Relaxed structures: MoSi2C3

The amount of In in MoSi2C3 was varied, by putting it in place of one Si atom (site 4 of 4) in cells of 48 and 12 atoms. In each cell the atoms and the lattice relaxed.

MoSi2C3 (P3m1), relaxed in rev-vdW-DF2 (Quantum ESPRESSO):
{"group": "P3m1", "cell": {"a": 3.11, "c": 16.1}, "sites": [["C", "1a", 0, 0, 0.4542], ["C", "1a", 0, 0, 0.8008], ["C", "1b", "1/3", "2/3", 0.1152], ["C", "1b", "1/3", "2/3", 0.6436], ["C", "1c", "2/3", "1/3", 0.2708], ["C", "1c", "2/3", "1/3", 0.9577], ["Mo", "1a", 0, 0, 0.33], ["Mo", "1b", "1/3", "2/3", 0.5122], ["Si", "1a", 0, 0, 0.6814], ["Si", "1b", "1/3", "2/3", 0.9961], ["Si", "1c", "2/3", "1/3", 0.153], ["Si", "1c", "2/3", "1/3", 0.8388]]}

In substituting for Si (site 4 of 4) in MoSi2C3 (P3m1), 6.25% In, relaxed in r2SCAN (VASP):
{"group": "P3m1", "cell": {"a": 6.258, "c": 16.08}, "sites": [["C", "1a", 0, 0, 0.1316], ["C", "1a", 0, 0, 0.6433], ["C", "1b", "1/3", "2/3", 0.4564], ["C", "1b", "1/3", "2/3", 0.7944], ["C", "1c", "2/3", "1/3", 0.2714], ["C", "1c", "2/3", "1/3", 0.9579], ["C", "3d", 0.0013, 0.5007, 0.116], ["C", "3d", 0.1676, 0.3352, 0.2753], ["C", "3d", 0.182, 0.364, 0.952], ["C", "3d", 0.3323, 0.1661, 0.4548], ["C", "3d", 0.3338, 0.1669, 0.7998], ["C", "3d", 0.5008, 0.0017, 0.6421], ["In", "1a", 0, 0, 0.9972], ["Mo", "1a", 0, 0, 0.5118], ["Mo", "1b", "1/3", "2/3", 0.3322], ["Mo", "3d", 0.3359, 0.168, 0.3308], ["Mo", "3d", 0.5009, 0.0019, 0.5114], ["Si", "1b", "1/3", "2/3", 0.6784], ["Si", "1c", "2/3", "1/3", 0.1517], ["Si", "1c", "2/3", "1/3", 0.8388], ["Si", "3d", 0.0052, 0.5026, 0.9941], ["Si", "3d", 0.1673, 0.3346, 0.1558], ["Si", "3d", 0.1691, 0.3383, 0.8367], ["Si", "3d", 0.3336, 0.1668, 0.6813]]}

In substituting for Si (site 4 of 4) in MoSi2C3 (P3m1), 6.25% In, relaxed in PBEsol (VASP):
{"group": "P3m1", "cell": {"a": 6.237, "c": 16.064}, "sites": [["C", "1a", 0, 0, 0.1316], ["C", "1a", 0, 0, 0.6423], ["C", "1b", "1/3", "2/3", 0.4559], ["C", "1b", "1/3", "2/3", 0.7939], ["C", "1c", "2/3", "1/3", 0.2718], ["C", "1c", "2/3", "1/3", 0.9581], ["C", "3d", 0.0013, 0.5007, 0.1162], ["C", "3d", 0.1672, 0.3344, 0.2759], ["C", "3d", 0.1819, 0.3637, 0.9519], ["C", "3d", 0.3326, 0.1663, 0.4549], ["C", "3d", 0.3339, 0.1669, 0.7994], ["C", "3d", 0.5009, 0.0018, 0.6411], ["In", "1a", 0, 0, 0.9978], ["Mo", "1a", 0, 0, 0.5118], ["Mo", "1b", "1/3", "2/3", 0.3323], ["Mo", "3d", 0.3362, 0.1681, 0.3314], ["Mo", "3d", 0.5006, 0.0012, 0.5115], ["Si", "1b", "1/3", "2/3", 0.6775], ["Si", "1c", "2/3", "1/3", 0.1523], ["Si", "1c", "2/3", "1/3", 0.8386], ["Si", "3d", 0.0041, 0.502, 0.9947], ["Si", "3d", 0.1675, 0.3351, 0.1564], ["Si", "3d", 0.1691, 0.3381, 0.8363], ["Si", "3d", 0.3336, 0.1668, 0.6807]]}

In substituting for Si (site 4 of 4) in MoSi2C3 (P3m1), 25% In, relaxed in r2SCAN (VASP):
12
Lattice="1.5826 -2.7412 0 -3.1652 0 0 0 0 -16.645" pbc="T T T"
C 0 -1.827 -15.562
Si 0 -1.827 -13.725
C 0 0 -13.1
Si 0 0 -11.201
C -1.583 -0.914 -10.596
Mo -1.583 -0.914 -8.491
C 0 0 -7.616
Mo 0 0 -5.624
C 0 -1.827 -4.738
Si 0 -1.827 -2.809
C -1.583 -0.914 -2.273
In -1.583 -0.914 -0.036

In substituting for Si (site 4 of 4) in MoSi2C3 (P3m1), 25% In, relaxed in PBEsol (VASP):
12
Lattice="1.5756 -2.729 0 -3.1511 0 0 0 0 -16.6208" pbc="T T T"
C 0 -1.819 -15.543
Si 0 -1.819 -13.7
C 0 0 -13.077
Si 0 0 -11.175
C -1.576 -0.91 -10.568
Mo -1.576 -0.91 -8.481
C 0 0 -7.602
Mo 0 0 -5.621
C 0 -1.819 -4.736
Si 0 -1.819 -2.811
C -1.576 -0.91 -2.267
In -1.576 -0.91 -0.051

In substituting for Si (site 4 of 4) in MoSi2C3 (P3m1), 25% In, relaxed in rev-vdW-DF2 (Quantum ESPRESSO):
12
Lattice="1.5842 -2.7439 0 -3.1684 0 0 0 0 -16.7394" pbc="T T T"
C 0 -1.829 -15.647
Si 0 -1.829 -13.797
C 0 0 -13.171
Si 0 0 -11.257
C -1.584 -0.915 -10.651
Mo -1.584 -0.915 -8.545
C 0 0 -7.656
Mo 0 0 -5.661
C 0 -1.829 -4.764
Si 0 -1.829 -2.831
C -1.584 -0.915 -2.286
In -1.584 -0.915 -0.05
